AgLi2PSe4 (I-42m)

This crystal was modelled from AgCu2PSe4 (I-42m) by replacing Cu by Li.

r2SCAN: meta-GGA DFT (VASP), gave the structure
HSE06: hybrid DFT (VASP), relaxed for itself
PBEsol: plane-wave DFT (Quantum ESPRESSO), relaxed for itself
PET-MAD-S 1.6+D3(BJ): machine-learned potential, relaxed for itself

Computing times, on virtual CPUs of a shared Intel Xeon server
Method | k-points | One run
r2SCAN (VASP) | 7×7×7 | not given
r2SCAN (GPAW) | 7×7×7 | 3.5 min on 6 CPUs
PBEsol (Quantum ESPRESSO) | 7×7×7 | not given
SCAN0 (VASP) | 3×3×3 | not given
HSE06 (VASP) | 3×3×3 | not given
PET-MAD-S 1.6+D3(BJ) | n/a | under 1 s on 1 CPU
One run is the wall time to compute the 8-atom cell from scratch, at fixed geometry with those k-points, plus any analysis of its bands, orbitals and charges, which differs between methods. Semilocal runs correct the energies, forces and stresses of SCAN0 (VASP) and HSE06 (VASP) for a coarse k-mesh, and a single run's time leaves them out.

The formation energy's elemental references include orthorhombic P. The HSE06 k-mesh is coarse, which can put its gap about 0.1 eV off.

Property | r2SCAN | HSE06 | PBEsol | PET-MAD-S 1.6+D3(BJ)
Band gap (eV) | 1.65 | 2.38 | 1.22 | n/a
Formation energy (eV/atom) | −0.661 | −0.658 | −0.518 | −0.655
Volume per atom (Å³) | 23.17 | 23.33 | 22.58 | 22.53
Bulk modulus (GPa) | n/a | n/a | n/a | 38
Harmonic-mean electron mass (m_e) | n/a | n/a | 0.404 | n/a
Harmonic-mean hole mass (m_e) | 0.96 | 0.93 | 0.96 | n/a

In r2SCAN the gap is indirect; the valence edge is mainly Se p and Ag d; the conduction edge is mainly Se p and P s. SCAN0 typically makes a semiconductor's gap 0.7 eV too wide. The hybrid SCAN0 in the program VASP disagrees on the band gap, giving 3.35 eV.

At 0 K, PET-MAD-S 1.6+D3(BJ) finds no imaginary vibration in a supercell of 64 atoms.

Tetragonal, I-42m (No. 121), with a = 5.897 Å, c = 10.662 Å
P 2b (0, 0, 1/2)
Li 4d (0, 1/2, 1/4)
Se 8i (0.285, 0.285, 0.1226)
Ag 2a (0, 0, 0)

Li has 4 Se at 2.51 Å; Ag has 4 Se at 2.71 Å; P has 4 Se at 2.22 Å.